Relaxed structures: Mg2CdZnS4

One point defect at a time was put into Mg2CdZnS4: Mg vacancy (site 2 of 2); S vacancy (next to 3 Mg and 1 Zn); Mg-on-Zn antisite. The perfect cell has 32 atoms. Its lattice was held, and the atoms relaxed.

A neutral Mg vacancy (site 2 of 2) in Mg2CdZnS4 (R3m), 32-atom cell, spin-polarized, relaxed in r2SCAN (VASP):
{"group": "R3m", "cell": {"a": 7.972, "c": 39.233}, "sites": [["Cd", "3a", 0, 0, 0.749], ["Cd", "9b", 0.1669, 0.3337, 0.0817], ["Mg", "3a", 0, 0, 0.5044], ["Mg", "9b", 0.1669, 0.3338, 0.8367], ["Mg", "9b", 0.1689, 0.3378, 0.3296], ["S", "3a", 0, 0, 0.1903], ["S", "3a", 0, 0, 0.4421], ["S", "3a", 0, 0, 0.6845], ["S", "3a", 0, 0, 0.9346], ["S", "9b", 0.1669, 0.3338, 0.2675], ["S", "9b", 0.1671, 0.3341, 0.7746], ["S", "9b", 0.1675, 0.335, 0.524], ["S", "9b", 0.1737, 0.3474, 0.0181], ["Zn", "3a", 0, 0, 0.2499], ["Zn", "9b", 0.1678, 0.3357, 0.5838]]}

A neutral Mg vacancy (site 2 of 2) in Mg2CdZnS4 (R3m), 32-atom cell, spin-polarized, relaxed in PBEsol (VASP):
{"group": "R3m", "cell": {"a": 7.943, "c": 39.051}, "sites": [["Cd", "3a", 0, 0, 0.2492], ["Cd", "9b", 0.0002, 0.5001, 0.2471], ["Mg", "3a", 0, 0, 0.004], ["Mg", "9b", 0.167, 0.3339, 0.8308], ["Mg", "9b", 0.1671, 0.3342, 0.3368], ["S", "3a", 0, 0, 0.1851], ["S", "3a", 0, 0, 0.4341], ["S", "3a", 0, 0, 0.6908], ["S", "3a", 0, 0, 0.9408], ["S", "9b", 0.0013, 0.5006, 0.1841], ["S", "9b", 0.167, 0.3339, 0.7678], ["S", "9b", 0.1672, 0.3345, 0.0243], ["S", "9b", 0.1677, 0.3354, 0.2742], ["Zn", "3a", 0, 0, 0.7505], ["Zn", "9b", 0.1676, 0.3353, 0.0843]]}

A neutral S vacancy (next to 3 Mg and 1 Zn) in Mg2CdZnS4 (R3m), 32-atom cell, relaxed in r2SCAN (VASP):
{"group": "R3m", "cell": {"a": 7.972, "c": 39.233}, "sites": [["Cd", "3a", 0, 0, 0.7513], ["Cd", "9b", 0.0019, 0.5009, 0.7491], ["Mg", "3a", 0, 0, 0.503], ["Mg", "3a", 0, 0, 0.9968], ["Mg", "9b", 0.0008, 0.5004, 0.9961], ["Mg", "9b", 0.172, 0.3439, 0.8398], ["S", "3a", 0, 0, 0.4409], ["S", "3a", 0, 0, 0.6854], ["S", "3a", 0, 0, 0.9344], ["S", "9b", 0.0001, 0.5001, 0.6844], ["S", "9b", 0.0011, 0.5005, 0.1906], ["S", "9b", 0.0064, 0.5032, 0.9331], ["S", "9b", 0.1691, 0.3382, 0.7771], ["Zn", "3a", 0, 0, 0.2349], ["Zn", "9b", 0.0054, 0.5027, 0.2507]]}

A neutral S vacancy (next to 3 Mg and 1 Zn) in Mg2CdZnS4 (R3m), 32-atom cell, relaxed in PBEsol (VASP):
{"group": "R3m", "cell": {"a": 7.943, "c": 39.051}, "sites": [["Cd", "3a", 0, 0, 0.7518], ["Cd", "9b", 0.0023, 0.5012, 0.7491], ["Mg", "3a", 0, 0, 0.5028], ["Mg", "3a", 0, 0, 0.9968], ["Mg", "9b", 0.0004, 0.5002, 0.9962], ["Mg", "9b", 0.175, 0.35, 0.84], ["S", "3a", 0, 0, 0.4403], ["S", "3a", 0, 0, 0.6859], ["S", "3a", 0, 0, 0.9341], ["S", "9b", 0.0001, 0.5001, 0.6847], ["S", "9b", 0.0003, 0.5001, 0.1905], ["S", "9b", 0.0068, 0.5034, 0.9328], ["S", "9b", 0.1692, 0.3384, 0.7768], ["Zn", "3a", 0, 0, 0.2366], ["Zn", "9b", 0.0045, 0.5022, 0.2503]]}

A neutral Mg-on-Zn antisite in Mg2CdZnS4 (R3m), 32-atom cell, relaxed in r2SCAN (VASP):
{"group": "R3m", "cell": {"a": 7.972, "c": 39.233}, "sites": [["Cd", "3a", 0, 0, 0.7493], ["Cd", "9b", 0.1669, 0.3338, 0.0822], ["Mg", "3a", 0, 0, 0.25], ["Mg", "3a", 0, 0, 0.5035], ["Mg", "3a", 0, 0, 0.9971], ["Mg", "9b", 0.001, 0.5005, 0.5029], ["Mg", "9b", 0.1677, 0.3355, 0.3309], ["S", "3a", 0, 0, 0.1885], ["S", "3a", 0, 0, 0.4413], ["S", "3a", 0, 0, 0.685], ["S", "3a", 0, 0, 0.9347], ["S", "9b", 0.1667, 0.3334, 0.0175], ["S", "9b", 0.1668, 0.3335, 0.7743], ["S", "9b", 0.1669, 0.3337, 0.5237], ["S", "9b", 0.1709, 0.3419, 0.2688], ["Zn", "9b", 0.0007, 0.5004, 0.2499]]}

A neutral Mg-on-Zn antisite in Mg2CdZnS4 (R3m), 32-atom cell, relaxed in PBEsol (VASP):
{"group": "R3m", "cell": {"a": 7.943, "c": 39.051}, "sites": [["Cd", "3a", 0, 0, 0.7494], ["Cd", "9b", 0.1669, 0.3339, 0.0822], ["Mg", "3a", 0, 0, 0.2502], ["Mg", "3a", 0, 0, 0.5034], ["Mg", "3a", 0, 0, 0.9971], ["Mg", "9b", 0.0013, 0.5006, 0.5027], ["Mg", "9b", 0.1678, 0.3357, 0.3311], ["S", "3a", 0, 0, 0.1884], ["S", "3a", 0, 0, 0.4409], ["S", "3a", 0, 0, 0.6855], ["S", "3a", 0, 0, 0.9344], ["S", "9b", 0.1667, 0.3334, 0.0179], ["S", "9b", 0.1669, 0.3337, 0.7738], ["S", "9b", 0.1669, 0.3338, 0.5239], ["S", "9b", 0.1717, 0.3433, 0.2687], ["Zn", "9b", 0.0006, 0.5003, 0.25]]}
